Relaxed structures: SnSe2

In SnSe2, one Sn atom in 9 was replaced by Cu, Ag or Cd. All runs used one cell of 27 atoms, in which the atoms and the lattice relaxed.

SnSe2 (P-3m1), relaxed in LDA+U (VASP):
{"group": "P-3m1", "cell": {"a": 3.813, "c": 5.883}, "sites": [["Se", "2d", "1/3", "2/3", 0.2686], ["Sn", "1a", 0, 0, 0]]}

SnSe2 (P-3m1), relaxed in vdW-DF3-opt2 (Quantum ESPRESSO):
{"group": "P-3m1", "cell": {"a": 3.868, "c": 6.035}, "sites": [["Se", "2d", "1/3", "2/3", 0.2645], ["Sn", "1a", 0, 0, 0]]}

Cu substituting for Sn in SnSe2 (P-3m1), 1 in 9, spin-polarized, relaxed in r2SCAN+rVV10 (our DFT code):
{"group": "R-3m", "cell": {"a": 11.382, "c": 18.614}, "sites": [["Cu", "3a", 0, 0, 0], ["Se", "18h", 0.1045, 0.2089, 0.9195], ["Se", "18h", 0.1108, 0.2216, 0.5817], ["Se", "18h", 0.1111, 0.2222, 0.248], ["Sn", "6c", 0, 0, 0.3333], ["Sn", "18f", 0, 0.3312, 0]]}

Cu substituting for Sn in SnSe2 (P-3m1), 1 in 9, spin-polarized, relaxed in rVV10 (our DFT code) (doubtful: it relaxed to a cell whose proportions differ from the given one's by over 8%):
{"group": "R-3m", "cell": {"a": 11.762, "c": 17.769}, "sites": [["Cu", "3a", 0, 0, 0], ["Se", "18h", 0.1046, 0.2091, 0.9145], ["Se", "18h", 0.1109, 0.2217, 0.5762], ["Se", "18h", 0.111, 0.2221, 0.2428], ["Sn", "6c", 0, 0, 0.3333], ["Sn", "18f", 0, 0.3313, 0]]}

Cu substituting for Sn in SnSe2 (P-3m1), 1 in 9, spin-polarized, relaxed in LDA+U (VASP) (doubtful: it relaxed to a cell whose proportions differ from the given one's by over 8%):
{"group": "R-3m", "cell": {"a": 11.389, "c": 17.212}, "sites": [["Cu", "3a", 0, 0, 0], ["Se", "18h", 0.1039, 0.2078, 0.9138], ["Se", "18h", 0.1109, 0.2217, 0.2419], ["Se", "18h", 0.1111, 0.2221, 0.5747], ["Sn", "6c", 0, 0, 0.334], ["Sn", "18f", 0, 0.3311, 0]]}

Ag substituting for Sn in SnSe2 (P-3m1), 1 in 9, relaxed in r2SCAN+rVV10 (our DFT code):
{"group": "C2/m", "cell": {"a": 13.889, "b": 11.551, "c": 8.755, "beta": 101.34}, "sites": [["Ag", "2b", 0, 0.5, 0], ["Se", "4i", 0.0101, 0.5, 0.3666], ["Se", "4i", 0.1391, 0, 0.0175], ["Se", "4i", 0.2043, 0, 0.642], ["Se", "8j", 0.0203, 0.162, 0.3159], ["Se", "8j", 0.1351, 0.3409, 0.0372], ["Se", "8j", 0.1994, 0.3262, 0.6631], ["Sn", "4g", 0, 0.1695, 0], ["Sn", "4i", 0.165, 0, 0.329], ["Sn", "8j", 0.158, 0.3307, 0.3487]]}

Ag substituting for Sn in SnSe2 (P-3m1), 1 in 9, relaxed in rVV10 (our DFT code):
{"group": "C2/m", "cell": {"a": 13.696, "b": 11.86, "c": 8.922, "beta": 98.26}, "sites": [["Ag", "2b", 0, 0.5, 0], ["Se", "4i", 0.0076, 0.5, 0.3668], ["Se", "4i", 0.1459, 0, 0.0174], ["Se", "4i", 0.1963, 0, 0.6438], ["Se", "8j", 0.0129, 0.1639, 0.3182], ["Se", "8j", 0.1365, 0.3464, 0.0365], ["Se", "8j", 0.1952, 0.3286, 0.67], ["Sn", "4g", 0, 0.1683, 0], ["Sn", "4i", 0.1618, 0, 0.3298], ["Sn", "8j", 0.1599, 0.3306, 0.3516]]}

Ag substituting for Sn in SnSe2 (P-3m1), 1 in 9, relaxed in LDA+U (VASP):
{"group": "C2/m", "cell": {"a": 13.258, "b": 11.433, "c": 8.646, "beta": 98.61}, "sites": [["Ag", "2b", 0, 0.5, 0], ["Se", "4i", 0.0059, 0.5, 0.3636], ["Se", "4i", 0.1469, 0, 0.0174], ["Se", "4i", 0.1959, 0, 0.6492], ["Se", "8j", 0.0098, 0.164, 0.3187], ["Se", "8j", 0.1365, 0.3466, 0.0363], ["Se", "8j", 0.1939, 0.3288, 0.6715], ["Sn", "4g", 0, 0.1674, 0], ["Sn", "4i", 0.1611, 0, 0.3327], ["Sn", "8j", 0.1588, 0.3308, 0.3529]]}

Cd substituting for Sn in SnSe2 (P-3m1), 1 in 9, relaxed in r2SCAN+rVV10 (our DFT code):
{"group": "R-3m", "cell": {"a": 11.507, "c": 18.202}, "sites": [["Cd", "3a", 0, 0, 0], ["Se", "18h", 0.1052, 0.5526, 0.5796], ["Se", "18h", 0.1107, 0.2214, 0.248], ["Se", "18h", 0.1107, 0.5554, 0.2463], ["Sn", "6c", 0, 0, 0.3355], ["Sn", "18f", 0, 0.3321, 0]]}

Cd substituting for Sn in SnSe2 (P-3m1), 1 in 9, relaxed in rVV10 (our DFT code) (doubtful: it relaxed to a cell whose proportions differ from the given one's by over 8%):
{"group": "R-3m", "cell": {"a": 11.958, "c": 17.235}, "sites": [["Cd", "3a", 0, 0, 0], ["Se", "18h", 0.1064, 0.5532, 0.5741], ["Se", "18h", 0.1109, 0.2218, 0.2422], ["Se", "18h", 0.111, 0.2221, 0.5739], ["Sn", "6c", 0, 0, 0.3341], ["Sn", "18f", 0, 0.3322, 0]]}

Cd substituting for Sn in SnSe2 (P-3m1), 1 in 9, relaxed in LDA+U (VASP) (doubtful: it relaxed to a cell whose proportions differ from the given one's by over 8%):
{"group": "R-3m", "cell": {"a": 11.579, "c": 16.649}, "sites": [["Cd", "3a", 0, 0, 0], ["Se", "18h", 0.1077, 0.5538, 0.5726], ["Se", "18h", 0.1109, 0.2218, 0.5728], ["Se", "18h", 0.1111, 0.2222, 0.2405], ["Sn", "6c", 0, 0, 0.3337], ["Sn", "18f", 0, 0.3321, 0]]}

Cd substituting for Sn in SnSe2 (P-3m1), 1 in 9, relaxed in vdW-DF3-opt2 (Quantum ESPRESSO) (doubtful: it relaxed to a cell whose proportions differ from the given one's by over 8%):
{"group": "R-3m", "cell": {"a": 11.74, "c": 17.138}, "sites": [["Cd", "3a", 0, 0, 0], ["Se", "18h", 0.1065, 0.5532, 0.5741], ["Se", "18h", 0.111, 0.2219, 0.2425], ["Se", "18h", 0.111, 0.2221, 0.5742], ["Sn", "6c", 0, 0, 0.3342], ["Sn", "18f", 0, 0.3322, 0]]}
